Relaxed structures: PtAu2Zn

In PtAu2Zn, one Au atom in 16 was replaced by Ni or In. All runs used one cell of 32 atoms, in which the atoms and the lattice relaxed.

PtAu2Zn (P4/mmm), relaxed in PBEsol:
{"group": "P4/mmm", "cell": {"a": 3.931, "c": 4.028}, "sites": [["Au", "2e", 0, 0.5, 0.5], ["Pt", "1a", 0, 0, 0], ["Zn", "1c", 0.5, 0.5, 0]]}

PtAu2Zn (P4/mmm), relaxed in HSE06:
{"group": "P4/mmm", "cell": {"a": 3.965, "c": 4.062}, "sites": [["Au", "2e", 0, 0.5, 0.5], ["Pt", "1a", 0, 0, 0], ["Zn", "1c", 0.5, 0.5, 0]]}

PtAu2Zn (P4/mmm), relaxed in HISS:
{"group": "P4/mmm", "cell": {"a": 3.953, "c": 4.059}, "sites": [["Au", "2e", 0, 0.5, 0.5], ["Pt", "1a", 0, 0, 0], ["Zn", "1c", 0.5, 0.5, 0]]}

Ni substituting for Au in PtAu2Zn (P4/mmm), 1 in 16, relaxed in r2SCAN:
{"group": "Fmmm", "cell": {"a": 8.128, "b": 15.71, "c": 15.718}, "sites": [["Au", "4b", 0, 0, 0.5], ["Au", "8c", 0, 0.25, 0.25], ["Au", "8h", 0, 0.246, 0.5], ["Au", "8i", 0, 0, 0.2488], ["Au", "16m", 0, 0.123, 0.1195], ["Au", "16m", 0, 0.124, 0.3737], ["Ni", "4a", 0, 0, 0], ["Pt", "16j", 0.25, 0.25, 0.1253], ["Pt", "16n", 0.2463, 0, 0.1215], ["Zn", "16k", 0.25, 0.1247, 0.25], ["Zn", "16o", 0.2429, 0.1215, 0]]}

Ni substituting for Au in PtAu2Zn (P4/mmm), 1 in 16, relaxed in PBEsol:
{"group": "Fmmm", "cell": {"a": 8.071, "b": 15.609, "c": 15.611}, "sites": [["Au", "4a", 0, 0, 0], ["Au", "8c", 0, 0.25, 0.25], ["Au", "8h", 0, 0.2467, 0], ["Au", "8i", 0, 0, 0.2509], ["Au", "16m", 0, 0.123, 0.3799], ["Au", "16m", 0, 0.1241, 0.1259], ["Ni", "4b", 0, 0, 0.5], ["Pt", "16j", 0.25, 0.25, 0.1251], ["Pt", "16n", 0.2465, 0, 0.3782], ["Zn", "16k", 0.25, 0.1246, 0.25], ["Zn", "16o", 0.2433, 0.1219, 0.5]]}

Ni substituting for Au in PtAu2Zn (P4/mmm), 1 in 16, relaxed in HSE06:
{"group": "Fmmm", "cell": {"a": 8.151, "b": 15.716, "c": 15.739}, "sites": [["Au", "4a", 0, 0, 0], ["Au", "8c", 0, 0.25, 0.25], ["Au", "8h", 0, 0.2472, 0], ["Au", "8i", 0, 0, 0.2508], ["Au", "16m", 0, 0.1228, 0.3796], ["Au", "16m", 0, 0.1243, 0.1257], ["Ni", "4b", 0, 0, 0.5], ["Pt", "16j", 0.25, 0.25, 0.1251], ["Pt", "16n", 0.2468, 0, 0.3779], ["Zn", "16k", 0.25, 0.1248, 0.25], ["Zn", "16o", 0.2429, 0.1212, 0.5]]}

Ni substituting for Au in PtAu2Zn (P4/mmm), 1 in 16, relaxed in HISS:
{"group": "Fmmm", "cell": {"a": 8.139, "b": 15.67, "c": 15.698}, "sites": [["Au", "4a", 0, 0, 0], ["Au", "8c", 0, 0.25, 0.25], ["Au", "8h", 0, 0.2474, 0], ["Au", "8i", 0, 0, 0.2508], ["Au", "16m", 0, 0.1228, 0.3795], ["Au", "16m", 0, 0.1243, 0.1256], ["Ni", "4b", 0, 0, 0.5], ["Pt", "16j", 0.25, 0.25, 0.1251], ["Pt", "16n", 0.247, 0, 0.3777], ["Zn", "16k", 0.25, 0.1249, 0.25], ["Zn", "16o", 0.2424, 0.1208, 0.5]]}

In substituting for Au in PtAu2Zn (P4/mmm), 1 in 16, relaxed in r2SCAN:
{"group": "Fmmm", "cell": {"a": 8.034, "b": 15.865, "c": 16.033}, "sites": [["Au", "4b", 0, 0, 0.5], ["Au", "8c", 0, 0.25, 0.25], ["Au", "8h", 0, 0.2494, 0], ["Au", "8i", 0, 0, 0.2497], ["Au", "16m", 0, 0.124, 0.1256], ["Au", "16m", 0, 0.1264, 0.3756], ["In", "4a", 0, 0, 0], ["Pt", "16k", 0.25, 0.1262, 0.25], ["Pt", "16o", 0.248, 0.1218, 0], ["Zn", "16j", 0.25, 0.25, 0.1244], ["Zn", "16n", 0.2402, 0, 0.3691]]}

In substituting for Au in PtAu2Zn (P4/mmm), 1 in 16, relaxed in PBEsol:
{"group": "Fmmm", "cell": {"a": 7.981, "b": 15.763, "c": 15.918}, "sites": [["Au", "4a", 0, 0, 0], ["Au", "8c", 0, 0.25, 0.25], ["Au", "8h", 0, 0.2495, 0.5], ["Au", "8i", 0, 0, 0.2506], ["Au", "16m", 0, 0.1244, 0.3743], ["Au", "16m", 0, 0.1262, 0.1246], ["In", "4b", 0, 0, 0.5], ["Pt", "16k", 0.25, 0.1262, 0.25], ["Pt", "16o", 0.2484, 0.1224, 0.5], ["Zn", "16j", 0.25, 0.25, 0.1244], ["Zn", "16n", 0.2406, 0, 0.1305]]}

In substituting for Au in PtAu2Zn (P4/mmm), 1 in 16, relaxed in HSE06:
{"group": "Fmmm", "cell": {"a": 8.057, "b": 15.874, "c": 16.054}, "sites": [["Au", "4a", 0, 0, 0], ["Au", "8c", 0, 0.25, 0.25], ["Au", "8h", 0, 0.2497, 0.5], ["Au", "8i", 0, 0, 0.2505], ["Au", "16m", 0, 0.1243, 0.3743], ["Au", "16m", 0, 0.1263, 0.1245], ["In", "4b", 0, 0, 0.5], ["Pt", "16k", 0.25, 0.1262, 0.25], ["Pt", "16o", 0.2476, 0.1216, 0.5], ["Zn", "16j", 0.25, 0.25, 0.1245], ["Zn", "16n", 0.2403, 0, 0.131]]}

In substituting for Au in PtAu2Zn (P4/mmm), 1 in 16, relaxed in HISS:
{"group": "Fmmm", "cell": {"a": 8.053, "b": 15.808, "c": 16.006}, "sites": [["Au", "4a", 0, 0, 0], ["Au", "8c", 0, 0.25, 0.25], ["Au", "8h", 0, 0.2497, 0.5], ["Au", "8i", 0, 0, 0.2503], ["Au", "16m", 0, 0.1242, 0.3743], ["Au", "16m", 0, 0.1263, 0.1244], ["In", "4b", 0, 0, 0.5], ["Pt", "16k", 0.25, 0.1262, 0.25], ["Pt", "16o", 0.2473, 0.1214, 0.5], ["Zn", "16j", 0.25, 0.25, 0.1245], ["Zn", "16n", 0.2406, 0, 0.131]]}
